Orthorhombic CaLaPdCu from first principles

The starting structure is a calculated one from the Alexandria database (agm005184579).

How was it computed?
The geometry is from r2SCAN (our DFT code, 500 eV cutoff) under symmetry constraints. Values from PBEsol (our DFT code) follow a separate relaxation.

Computing times, on virtual CPUs of a shared AMD EPYC server
Method | k-points | One run
r2SCAN (our DFT code) | 9×10×10 | 89 s on 1 CPU
PBEsol (our DFT code) | 9×10×10 | 63 s on 1 CPU
TPSS (VASP) | 9×10×10 | not given
OFR2 (VASP) | 9×10×10 | not given
HSE06 (our DFT code) | 7×8×8 | 1.7 min on 4 CPUs
HSEsol (our DFT code) | 7×8×8 | 94 s on 4 CPUs
One run is the wall time to compute the 4-atom cell from scratch, at fixed geometry with those k-points, plus any analysis of its bands, orbitals and charges, which differs between methods.

The plasma energy is the unscreened one, from the bands' slopes on the Fermi surface, which was sampled on a fine grid of its own, and not on the k-mesh. It is not the plasmon's energy, which is shifted by transitions between bands. Among metals that have been measured, Drude fits to optical data mostly come within 10% of such values for simple and noble metals. They are up to about 40% lower for transition metals and their compounds, and lower still for strongly correlated ones. The mean over directions is a root mean square. The resistivity is only the part that phonons cause in a perfect, ordered crystal, by the Boltzmann equation with harmonic phonons and no thermal expansion. In tests, half of 74 compounds measured 1.1 to 2 times r2SCAN's value, or 1.2 to 2.1 times PBEsol's, in part from their defects. A quarter measured more, carbides often several times as much, and a few about a third less than was computed. The mean over directions is the inverse of the mean conductivity, and is near a polycrystal's value.

Where are the atoms?
The crystal is orthorhombic (Amm2). Its primitive cell in POSCAR format:
CaLaPdCu
1.0
4.4067 0 0
0 2.0255 5.4932
0 -2.0255 5.4932
Ca Cu Pd La
1 1 1 1
Direct
0 0.9997 0.9997
0.5 0.431 0.431
0 0.2873 0.2873
0.5 0.7239 0.7239

What is known of its stability?
At 0 K, r2SCAN finds no imaginary vibration in a supercell of 192 atoms.

What does the calculation predict?
Formation energy (eV/atom): r2SCAN gives −0.472, PBEsol gives −0.428
Volume per atom (Å³): r2SCAN gives 24.52, PBEsol gives 23.56
Resistivity from phonons at 300 K (mean over directions), in μΩ cm: r2SCAN gives 34.7, PBEsol gives 30.6
Drude plasma energy (mean over directions), in eV: r2SCAN gives 3.80, PBEsol gives 3.78

It has no band gap in r2SCAN. It has none in HSE06 or HSEsol either.